Relaxed structures: Ti4Co7Ge6

In Ti4Co7Ge6, one Ge atom in 12 was replaced by V, W or Ir. All runs used one cell of 34 atoms, in which the atoms and the lattice relaxed.

V substituting for Ge in Ti4Co7Ge6 (Im-3m), 1 in 12, relaxed in r2SCAN:
{"group": "P4mm", "cell": {"a": 7.569, "c": 7.615}, "sites": [["Co", "1a", 0, 0, 0.0373], ["Co", "1b", 0.5, 0.5, 0.5055], ["Co", "2c", 0, 0.5, 0.2436], ["Co", "2c", 0, 0.5, 0.747], ["Co", "4e", 0, 0.2478, 0.5133], ["Co", "4f", 0.248, 0.5, 0.0013], ["Ge", "1a", 0, 0, 0.3414], ["Ge", "1b", 0.5, 0.5, 0.189], ["Ge", "1b", 0.5, 0.5, 0.8191], ["Ge", "4e", 0, 0.3084, 0.9877], ["Ge", "4f", 0.185, 0.5, 0.4903], ["Ti", "4d", 0.2425, 0.2425, 0.2436], ["Ti", "4d", 0.2587, 0.2587, 0.737], ["V", "1a", 0, 0, 0.7339]]}

V substituting for Ge in Ti4Co7Ge6 (Im-3m), 1 in 12, relaxed in PBEsol:
{"group": "P4mm", "cell": {"a": 7.546, "c": 7.568}, "sites": [["Co", "1a", 0, 0, 0.0327], ["Co", "1b", 0.5, 0.5, 0.5063], ["Co", "2c", 0, 0.5, 0.244], ["Co", "2c", 0, 0.5, 0.7467], ["Co", "4e", 0, 0.2472, 0.5143], ["Co", "4f", 0.2482, 0.5, 0.0022], ["Ge", "1a", 0, 0, 0.3377], ["Ge", "1b", 0.5, 0.5, 0.191], ["Ge", "1b", 0.5, 0.5, 0.8191], ["Ge", "4e", 0, 0.3079, 0.9879], ["Ge", "4f", 0.186, 0.5, 0.4903], ["Ti", "4d", 0.2428, 0.2428, 0.2438], ["Ti", "4d", 0.2598, 0.2598, 0.7383], ["V", "1a", 0, 0, 0.7247]]}

V substituting for Ge in Ti4Co7Ge6 (Im-3m), 1 in 12, relaxed in r2SCAN+rVV10:
{"group": "P4mm", "cell": {"a": 7.55, "c": 7.591}, "sites": [["Co", "1a", 0, 0, 0.0369], ["Co", "1b", 0.5, 0.5, 0.5054], ["Co", "2c", 0, 0.5, 0.2437], ["Co", "2c", 0, 0.5, 0.747], ["Co", "4e", 0, 0.2478, 0.5132], ["Co", "4f", 0.2481, 0.5, 0.0013], ["Ge", "1a", 0, 0, 0.3407], ["Ge", "1b", 0.5, 0.5, 0.1894], ["Ge", "1b", 0.5, 0.5, 0.8189], ["Ge", "4e", 0, 0.3081, 0.9877], ["Ge", "4f", 0.1853, 0.5, 0.4904], ["Ti", "4d", 0.2426, 0.2426, 0.2438], ["Ti", "4d", 0.2588, 0.2588, 0.7373], ["V", "1a", 0, 0, 0.7324]]}

W substituting for Ge in Ti4Co7Ge6 (Im-3m), 1 in 12, relaxed in r2SCAN:
{"group": "P4mm", "cell": {"a": 7.55, "c": 7.694}, "sites": [["Co", "1a", 0, 0, 0.0548], ["Co", "1b", 0.5, 0.5, 0.5053], ["Co", "2c", 0, 0.5, 0.243], ["Co", "2c", 0, 0.5, 0.746], ["Co", "4e", 0, 0.249, 0.5114], ["Co", "4f", 0.2477, 0.5, 0.0005], ["Ge", "1a", 0, 0, 0.3477], ["Ge", "1b", 0.5, 0.5, 0.1881], ["Ge", "1b", 0.5, 0.5, 0.8194], ["Ge", "4e", 0, 0.3078, 0.9869], ["Ge", "4f", 0.1852, 0.5, 0.4888], ["Ti", "4d", 0.2412, 0.2412, 0.2424], ["Ti", "4d", 0.2586, 0.2586, 0.7348], ["W", "1a", 0, 0, 0.7472]]}

W substituting for Ge in Ti4Co7Ge6 (Im-3m), 1 in 12, relaxed in PBEsol:
{"group": "P4mm", "cell": {"a": 7.519, "c": 7.661}, "sites": [["Co", "1a", 0, 0, 0.0539], ["Co", "1b", 0.5, 0.5, 0.5064], ["Co", "2c", 0, 0.5, 0.2426], ["Co", "2c", 0, 0.5, 0.7458], ["Co", "4e", 0, 0.2487, 0.5125], ["Co", "4f", 0.2478, 0.5, 0.0011], ["Ge", "1a", 0, 0, 0.3467], ["Ge", "1b", 0.5, 0.5, 0.1901], ["Ge", "1b", 0.5, 0.5, 0.8192], ["Ge", "4e", 0, 0.3068, 0.9863], ["Ge", "4f", 0.1862, 0.5, 0.4882], ["Ti", "4d", 0.2409, 0.2409, 0.2421], ["Ti", "4d", 0.2597, 0.2597, 0.7352], ["W", "1a", 0, 0, 0.7449]]}

W substituting for Ge in Ti4Co7Ge6 (Im-3m), 1 in 12, relaxed in r2SCAN+rVV10:
{"group": "P4mm", "cell": {"a": 7.529, "c": 7.671}, "sites": [["Co", "1a", 0, 0, 0.0549], ["Co", "1b", 0.5, 0.5, 0.5054], ["Co", "2c", 0, 0.5, 0.2429], ["Co", "2c", 0, 0.5, 0.746], ["Co", "4e", 0, 0.2491, 0.5114], ["Co", "4f", 0.2477, 0.5, 0.0005], ["Ge", "1a", 0, 0, 0.3475], ["Ge", "1b", 0.5, 0.5, 0.1886], ["Ge", "1b", 0.5, 0.5, 0.8193], ["Ge", "4e", 0, 0.3074, 0.9868], ["Ge", "4f", 0.1855, 0.5, 0.4887], ["Ti", "4d", 0.2411, 0.2411, 0.2424], ["Ti", "4d", 0.259, 0.259, 0.735], ["W", "1a", 0, 0, 0.7468]]}

Ir substituting for Ge in Ti4Co7Ge6 (Im-3m), 1 in 12, relaxed in r2SCAN:
{"group": "P4mm", "cell": {"a": 7.525, "c": 7.722}, "sites": [["Co", "1a", 0, 0, 0.059], ["Co", "1b", 0.5, 0.5, 0.5044], ["Co", "2c", 0, 0.5, 0.2472], ["Co", "2c", 0, 0.5, 0.7458], ["Co", "4e", 0, 0.2467, 0.5113], ["Co", "4f", 0.2478, 0.5, 0.0008], ["Ge", "1a", 0, 0, 0.3425], ["Ge", "1b", 0.5, 0.5, 0.1884], ["Ge", "1b", 0.5, 0.5, 0.8178], ["Ge", "4e", 0, 0.307, 0.9892], ["Ge", "4f", 0.1864, 0.5, 0.491], ["Ir", "1a", 0, 0, 0.7365], ["Ti", "4d", 0.2424, 0.2424, 0.2396], ["Ti", "4d", 0.2545, 0.2545, 0.7344]]}

Ir substituting for Ge in Ti4Co7Ge6 (Im-3m), 1 in 12, relaxed in PBEsol:
{"group": "P4mm", "cell": {"a": 7.494, "c": 7.69}, "sites": [["Co", "1a", 0, 0, 0.0577], ["Co", "1b", 0.5, 0.5, 0.5052], ["Co", "2c", 0, 0.5, 0.2464], ["Co", "2c", 0, 0.5, 0.7457], ["Co", "4e", 0, 0.2463, 0.5122], ["Co", "4f", 0.2479, 0.5, 0.0011], ["Ge", "1a", 0, 0, 0.3419], ["Ge", "1b", 0.5, 0.5, 0.1902], ["Ge", "1b", 0.5, 0.5, 0.8175], ["Ge", "4e", 0, 0.3063, 0.9884], ["Ge", "4f", 0.1871, 0.5, 0.4903], ["Ir", "1a", 0, 0, 0.7379], ["Ti", "4d", 0.2419, 0.2419, 0.24], ["Ti", "4d", 0.2557, 0.2557, 0.7344]]}

Ir substituting for Ge in Ti4Co7Ge6 (Im-3m), 1 in 12, relaxed in r2SCAN+rVV10:
{"group": "P4mm", "cell": {"a": 7.505, "c": 7.698}, "sites": [["Co", "1a", 0, 0, 0.0587], ["Co", "1b", 0.5, 0.5, 0.5044], ["Co", "2c", 0, 0.5, 0.2471], ["Co", "2c", 0, 0.5, 0.7459], ["Co", "4e", 0, 0.2467, 0.5112], ["Co", "4f", 0.2478, 0.5, 0.0007], ["Ge", "1a", 0, 0, 0.3423], ["Ge", "1b", 0.5, 0.5, 0.1886], ["Ge", "1b", 0.5, 0.5, 0.8176], ["Ge", "4e", 0, 0.3067, 0.989], ["Ge", "4f", 0.1866, 0.5, 0.491], ["Ir", "1a", 0, 0, 0.7369], ["Ti", "4d", 0.2424, 0.2424, 0.2399], ["Ti", "4d", 0.2549, 0.2549, 0.7346]]}
